Relaxed structures: WTiSiGe3

In WTiSiGe3, a fraction x of the W atoms was replaced by Mo. Every composition used one cell of 12 atoms with 2 of these sites, and the atoms and the lattice relaxed.

WTiSiGe3 (C2), relaxed in rev-vdW-DF2 (VASP):
{"group": "C2", "cell": {"a": 4.883, "b": 8.616, "c": 4.993, "beta": 119.2}, "sites": [["Ge", "2a", 0, 0.8432, 0], ["Ge", "2b", 0, 0.5888, 0.5], ["Ge", "2b", 0, 0.9147, 0.5], ["Si", "2a", 0, 0.1555, 0], ["Ti", "2a", 0, 0.5012, 0], ["W", "2b", 0, 0.2466, 0.5]]}

WTiSiGe3 (C2), relaxed in GAM (VASP) (doubtful: it relaxed to a cell whose proportions differ from the given one's by over 8%):
{"group": "C2", "cell": {"a": 4.75, "b": 8.124, "c": 5.01, "beta": 118.19}, "sites": [["Ge", "2a", 0, 0.8406, 0], ["Ge", "2b", 0, 0.5865, 0.5], ["Ge", "2b", 0, 0.915, 0.5], ["Si", "2a", 0, 0.1601, 0], ["Ti", "2a", 0, 0.4999, 0], ["W", "2b", 0, 0.2479, 0.5]]}

WTiSiGe3 (C2), relaxed in r2SCAN+SOC (our DFT code):
{"group": "C2", "cell": {"a": 4.834, "b": 8.667, "c": 4.942, "beta": 119.23}, "sites": [["Ge", "2a", 0, 0.8467, 0], ["Ge", "2b", 0, 0.5929, 0.5], ["Ge", "2b", 0, 0.9114, 0.5], ["Si", "2a", 0, 0.1512, 0], ["Ti", "2a", 0, 0.5014, 0], ["W", "2b", 0, 0.2464, 0.5]]}

WTiSiGe3 (C2), relaxed in HSE06 (our DFT code):
{"group": "C2", "cell": {"a": 4.805, "b": 8.697, "c": 4.919, "beta": 119.16}, "sites": [["Ge", "2a", 0, 0.8472, 0], ["Ge", "2b", 0, 0.5944, 0.5], ["Ge", "2b", 0, 0.9106, 0.5], ["Si", "2a", 0, 0.1498, 0], ["Ti", "2a", 0, 0.5016, 0], ["W", "2b", 0, 0.2463, 0.5]]}

MoWTi2Si2Ge6 (C2), relaxed in PBEsol (our DFT code):
{"group": "C2", "cell": {"a": 8.669, "b": 8.477, "c": 4.823, "beta": 90.06}, "sites": [["Ge", "2a", 0, 0.164, 0], ["Ge", "2a", 0, 0.8386, 0], ["Ge", "2b", 0, 0.3386, 0.5], ["Ge", "2b", 0, 0.6649, 0.5], ["Ge", "4c", 0.2497, 0.0928, 0.2515], ["Mo", "2b", 0, 0.9969, 0.5], ["Si", "4c", 0.25, 0.906, 0.7492], ["Ti", "4c", 0.2499, 0.2511, 0.7519], ["W", "2a", 0, 0.4971, 0]]}

MoWTi2Si2Ge6 (C2), relaxed in rev-vdW-DF2 (VASP):
{"group": "C2", "cell": {"a": 8.724, "b": 8.601, "c": 4.887, "beta": 90.06}, "sites": [["Ge", "2a", 0, 0.1649, 0], ["Ge", "2a", 0, 0.8382, 0], ["Ge", "2b", 0, 0.3385, 0.5], ["Ge", "2b", 0, 0.6656, 0.5], ["Ge", "4c", 0.2498, 0.092, 0.2514], ["Mo", "2b", 0, 0.9964, 0.5], ["Si", "4c", 0.2499, 0.4066, 0.2505], ["Ti", "4c", 0.2499, 0.2512, 0.7518], ["W", "2a", 0, 0.4968, 0]]}

MoWTi2Si2Ge6 (C2), relaxed in GAM (VASP) (doubtful: it relaxed to a cell whose proportions differ from the given one's by over 8%):
{"group": "C2", "cell": {"a": 8.812, "b": 8.134, "c": 4.755, "beta": 90.1}, "sites": [["Ge", "2a", 0, 0.1651, 0], ["Ge", "2a", 0, 0.8365, 0], ["Ge", "2b", 0, 0.3363, 0.5], ["Ge", "2b", 0, 0.666, 0.5], ["Ge", "4c", 0.2497, 0.09, 0.2518], ["Mo", "2b", 0, 0.9979, 0.5], ["Si", "4c", 0.2499, 0.9103, 0.7491], ["Ti", "4c", 0.25, 0.2498, 0.7521], ["W", "2a", 0, 0.4981, 0]]}

MoWTi2Si2Ge6 (C2), relaxed in r2SCAN+SOC (our DFT code):
{"group": "C2", "cell": {"a": 8.642, "b": 8.638, "c": 4.838, "beta": 90.05}, "sites": [["Ge", "2a", 0, 0.162, 0], ["Ge", "2a", 0, 0.8419, 0], ["Ge", "2b", 0, 0.3423, 0.5], ["Ge", "2b", 0, 0.6624, 0.5], ["Ge", "4c", 0.2498, 0.0955, 0.2512], ["Mo", "2b", 0, 0.9963, 0.5], ["Si", "4c", 0.2499, 0.4023, 0.2504], ["Ti", "4c", 0.2499, 0.2514, 0.7515], ["W", "2a", 0, 0.4966, 0]]}

MoWTi2Si2Ge6 (C2), relaxed in HSE06 (our DFT code):
{"group": "C2", "cell": {"a": 8.602, "b": 8.658, "c": 4.808, "beta": 90.07}, "sites": [["Ge", "2a", 0, 0.1613, 0], ["Ge", "2a", 0, 0.8432, 0], ["Ge", "2b", 0, 0.3437, 0.5], ["Ge", "2b", 0, 0.6617, 0.5], ["Ge", "4c", 0.2496, 0.0959, 0.2515], ["Mo", "2b", 0, 0.9963, 0.5], ["Si", "4c", 0.2498, 0.9011, 0.7491], ["Ti", "4c", 0.2499, 0.2516, 0.7515], ["W", "2a", 0, 0.4966, 0]]}

MoTiSiGe3 (C2), relaxed in GAM (VASP):
{"group": "C2", "cell": {"a": 4.758, "b": 8.143, "c": 4.998, "beta": 118.33}, "sites": [["Ge", "2a", 0, 0.8393, 0], ["Ge", "2b", 0, 0.5864, 0.5], ["Ge", "2b", 0, 0.9159, 0.5], ["Mo", "2b", 0, 0.2481, 0.5], ["Si", "2a", 0, 0.1606, 0], ["Ti", "2a", 0, 0.4997, 0]]}

MoTiSiGe3 (C2), relaxed in HSE06 (our DFT code):
{"group": "C2", "cell": {"a": 4.81, "b": 8.626, "c": 4.929, "beta": 119.12}, "sites": [["Ge", "2a", 0, 0.8448, 0], ["Ge", "2b", 0, 0.5927, 0.5], ["Ge", "2b", 0, 0.9123, 0.5], ["Mo", "2b", 0, 0.2465, 0.5], ["Si", "2a", 0, 0.1521, 0], ["Ti", "2a", 0, 0.5016, 0]]}
